Relaxed structures: GaB2N2P

Hydrostatic pressure was applied to GaB2N2P. The atoms and the lattice relaxed at each pressure.

GaB2N2P (P3m1), unstable to distortion according to a learned potential, relaxed in LDA (VASP):
{"group": "P3m1", "cell": {"a": 2.983, "c": 7.389}, "sites": [["B", "1a", 0, 0, 0.9961], ["B", "1c", "2/3", "1/3", 0.7156], ["Ga", "1b", "1/3", "2/3", 0.3016], ["N", "1a", 0, 0, 0.1974], ["N", "1c", "2/3", "1/3", 0.9253], ["P", "1b", "1/3", "2/3", 0.6139]]}

GaB2N2P (P3m1), unstable to distortion according to a learned potential, relaxed in PBEsol (SIESTA):
{"group": "P3m1", "cell": {"a": 3.015, "c": 7.472}, "sites": [["B", "1a", 0, 0, 0.9954], ["B", "1c", "2/3", "1/3", 0.716], ["Ga", "1b", "1/3", "2/3", 0.3016], ["N", "1a", 0, 0, 0.1976], ["N", "1c", "2/3", "1/3", 0.9256], ["P", "1b", "1/3", "2/3", 0.6139]]}

GaB2N2P (P3m1), at 5 GPa, relaxed in LDA (VASP):
{"group": "P3m1", "cell": {"a": 2.958, "c": 7.346}, "sites": [["B", "1a", 0, 0, 0.9956], ["B", "1c", "2/3", "1/3", 0.7157], ["Ga", "1b", "1/3", "2/3", 0.3023], ["N", "1a", 0, 0, 0.1974], ["N", "1c", "2/3", "1/3", 0.9256], ["P", "1b", "1/3", "2/3", 0.6134]]}

GaB2N2P (P3m1), at 5 GPa, relaxed in PBEsol (SIESTA):
{"group": "P3m1", "cell": {"a": 2.988, "c": 7.425}, "sites": [["B", "1a", 0, 0, 0.9948], ["B", "1c", "2/3", "1/3", 0.716], ["Ga", "1b", "1/3", "2/3", 0.3023], ["N", "1a", 0, 0, 0.1976], ["N", "1c", "2/3", "1/3", 0.9259], ["P", "1b", "1/3", "2/3", 0.6133]]}

GaB2N2P (P3m1), at 10 GPa, relaxed in LDA (VASP):
{"group": "P3m1", "cell": {"a": 2.935, "c": 7.307}, "sites": [["B", "1a", 0, 0, 0.9951], ["B", "1c", "2/3", "1/3", 0.7157], ["Ga", "1b", "1/3", "2/3", 0.303], ["N", "1a", 0, 0, 0.1974], ["N", "1c", "2/3", "1/3", 0.9258], ["P", "1b", "1/3", "2/3", 0.613]]}

GaB2N2P (P3m1), at 10 GPa, relaxed in PBEsol (SIESTA):
{"group": "P3m1", "cell": {"a": 2.963, "c": 7.383}, "sites": [["B", "1a", 0, 0, 0.9943], ["B", "1c", "2/3", "1/3", 0.7161], ["Ga", "1b", "1/3", "2/3", 0.3031], ["N", "1a", 0, 0, 0.1975], ["N", "1c", "2/3", "1/3", 0.9261], ["P", "1b", "1/3", "2/3", 0.6128]]}

GaB2N2P (P3m1), at 15 GPa, relaxed in LDA (VASP):
{"group": "P3m1", "cell": {"a": 2.913, "c": 7.272}, "sites": [["B", "1a", 0, 0, 0.9947], ["B", "1c", "2/3", "1/3", 0.7158], ["Ga", "1b", "1/3", "2/3", 0.3036], ["N", "1a", 0, 0, 0.1973], ["N", "1c", "2/3", "1/3", 0.926], ["P", "1b", "1/3", "2/3", 0.6126]]}

GaB2N2P (P3m1), at 15 GPa, relaxed in PBEsol (SIESTA):
{"group": "P3m1", "cell": {"a": 2.94, "c": 7.345}, "sites": [["B", "1a", 0, 0, 0.9939], ["B", "1c", "2/3", "1/3", 0.7162], ["Ga", "1b", "1/3", "2/3", 0.3037], ["N", "1a", 0, 0, 0.1974], ["N", "1c", "2/3", "1/3", 0.9264], ["P", "1b", "1/3", "2/3", 0.6125]]}
